Trigonal K3GdV2O8 from first principles

The starting structure is that of K3DyV2O8 (P-3m1), with Dy replaced by Gd.

Method
VASP relaxed the atoms and the lattice in PBE+U, with PBE PAW potentials (O, K_sv, V_pv, Gd), a 520 eV cutoff, Gaussian smearing of 0.05 eV, U = 3.25 eV on V d, U = 6 eV on Gd f and 4×4×3 k-points along the computed cell's own vectors. The spins are collinear and spin–orbit coupling is left out, so no moment has an orbital part. An atom's moment is the part within a sphere round it, so the atoms' moments needn't add up to the cell's. In a test, a search of spin orders like the one below ended with antiparallel spins for three in four known antiferromagnets, and with parallel ones for seven in eight ferromagnets.

Computing times, on virtual CPUs of a shared server
Method | k-points | Work | Runs | Total CPU time
PBE+U (VASP) | 4×4×3 | 1 cell of 14 atoms, relaxed | 6 | 19 h
A total includes any relaxation, mostly from another method's geometry, and further runs for band edges, spin states, other properties or references, whose cells and meshes can differ.

The PBE+U formation energy is against the pure elements, each relaxed by the same method but with no U on V. It includes the fitted corrections of Wang et al. (2021) that the Materials Project uses: −0.687 eV for each O and −1.700 eV for each V. In a test on known compounds, such values lay typically 0.05 eV per atom from measured enthalpies, and over 0.18 in one case of ten. It doesn't show whether the crystal is stable against other compounds.

Results
Property | Method and value
Net spin moment of the 14-atom cell | PBE+U gives 7.00 μB
Formation energy | PBE+U gives −2.709 eV/atom
Volume | PBE+U gives 17.55 Å³ per atom

In PBE+U the state given has parallel spins, and a gap at the computed k-points. Its spins started with sizes of 3 μB on V and 7 μB on Gd. The crystal was first relaxed from a start with parallel spins, and two other patterns of signs were then tried at that geometry. The first state is the one given. The nearest other had antiparallel spins that cancel, and lay within 1 meV per atom of Gd of it, above or below. So small a difference leaves the true order open. The relaxation kept the symmetry of the atoms and their starting spins. Any distortions of under 0.02 Å were then averaged out.

Structure
The crystal is trigonal, P-3m1 (No. 164), with a = 6.060 Å, c = 7.723 Å. These and the sites are of the conventional cell, and the computed one has 14 atoms.

Element | Site | Position | Spin moment in PBE+U (μB)
O | 2d | 1/3, 2/3, 0.0238 | 0.00
O | 6i | 0.1754, 0.3509, 0.3213 | −0.01
K | 2d | 2/3, 1/3, 0.3095 | 0.00
K | 1a | 0, 0, 0 | 0.00
V | 2d | 1/3, 2/3, 0.2413 | 0.00
Gd | 1b | 0, 0, 1/2 | 6.84